Relaxed structures: HfTiSSe3

In HfTiSSe3, every Hf atom was replaced by Zr, Mo or Sn. Each began in the structure of HfTiSSe3, and the atoms and the lattice relaxed within its symmetry.

HfTiSSe3 (Pm), relaxed in r2SCAN+rVV10 (VASP):
{"group": "Pm", "cell": {"a": 6.072, "b": 3.624, "c": 6.27, "beta": 90.07}, "sites": [["Hf", "1a", 0.9939, 0, 0.996], ["S", "1a", 0.773, 0, 0.6571], ["Se", "1a", 0.2467, 0, 0.342], ["Se", "1b", 0.2568, 0.5, 0.8255], ["Se", "1b", 0.7373, 0.5, 0.1765], ["Ti", "1b", 0.9924, 0.5, 0.5028]]}

ZrTiSSe3 (Pm), relaxed in rev-vdW-DF2 (VASP):
{"group": "Pm", "cell": {"a": 6.008, "b": 3.611, "c": 6.263, "beta": 90.15}, "sites": [["S", "1a", 0.7672, 0, 0.6528], ["Se", "1a", 0.2545, 0, 0.3445], ["Se", "1b", 0.2663, 0.5, 0.8225], ["Se", "1b", 0.7273, 0.5, 0.1798], ["Ti", "1b", 0.9914, 0.5, 0.5036], ["Zr", "1a", 0.9933, 0, 0.9968]]}

MoTiSSe3 (Pm), unstable to distortion according to a learned potential, relaxed in rev-vdW-DF2 (VASP):
{"group": "Pm", "cell": {"a": 5.83, "b": 3.375, "c": 6.086, "beta": 90.29}, "sites": [["Mo", "1a", 0.0049, 0, 0.9974], ["S", "1a", 0.3343, 0, 0.7545], ["Se", "1a", 0.6648, 0, 0.2611], ["Se", "1b", 0.1706, 0.5, 0.2706], ["Se", "1b", 0.8324, 0.5, 0.7266], ["Ti", "1b", 0.4929, 0.5, 0.9897]]}

SnTiSSe3 (Pm), relaxed in r2SCAN+rVV10 (VASP):
{"group": "Pm", "cell": {"a": 6.054, "b": 3.637, "c": 6.499, "beta": 90.94}, "sites": [["S", "1a", 0.7695, 0, 0.3431], ["Se", "1a", 0.2454, 0, 0.6495], ["Se", "1b", 0.2561, 0.5, 0.1924], ["Se", "1b", 0.7408, 0.5, 0.8256], ["Sn", "1a", 0.0131, 0, 0.9941], ["Ti", "1b", 0.9751, 0.5, 0.4954]]}

SnTiSSe3 (Pm), relaxed in rev-vdW-DF2 (VASP):
{"group": "Pm", "cell": {"a": 6.0, "b": 3.598, "c": 6.59, "beta": 90.21}, "sites": [["S", "1a", 0.7627, 0, 0.6547], ["Se", "1a", 0.2502, 0, 0.3578], ["Se", "1b", 0.2635, 0.5, 0.797], ["Se", "1b", 0.7365, 0.5, 0.1754], ["Sn", "1a", 0.0208, 0, 0.0088], ["Ti", "1b", 0.9664, 0.5, 0.5063]]}

MoTiSSe3 (Pm), held on the lattice of HfTiSSe3, spin-polarized, relaxed in r2SCAN+rVV10 (VASP):
{"group": "Pm", "cell": {"a": 6.073, "b": 3.624, "c": 6.269, "beta": 90.07}, "sites": [["Mo", "1a", 0.9896, 0, 0.9924], ["S", "1a", 0.7755, 0, 0.6622], ["Se", "1a", 0.2434, 0, 0.3354], ["Se", "1b", 0.2494, 0.5, 0.8354], ["Se", "1b", 0.7466, 0.5, 0.1685], ["Ti", "1b", 0.9955, 0.5, 0.5062]]}

MoTiSSe3 (Pm), held on the lattice of HfTiSSe3, spin-polarized, relaxed in rev-vdW-DF2 (VASP):
{"group": "Pm", "cell": {"a": 6.027, "b": 3.598, "c": 6.23, "beta": 90.08}, "sites": [["Mo", "1a", 0.9948, 0, 0.994], ["S", "1a", 0.7679, 0, 0.6645], ["Se", "1a", 0.248, 0, 0.3323], ["Se", "1b", 0.2597, 0.5, 0.8341], ["Se", "1b", 0.7383, 0.5, 0.1637], ["Ti", "1b", 0.9913, 0.5, 0.5115]]}
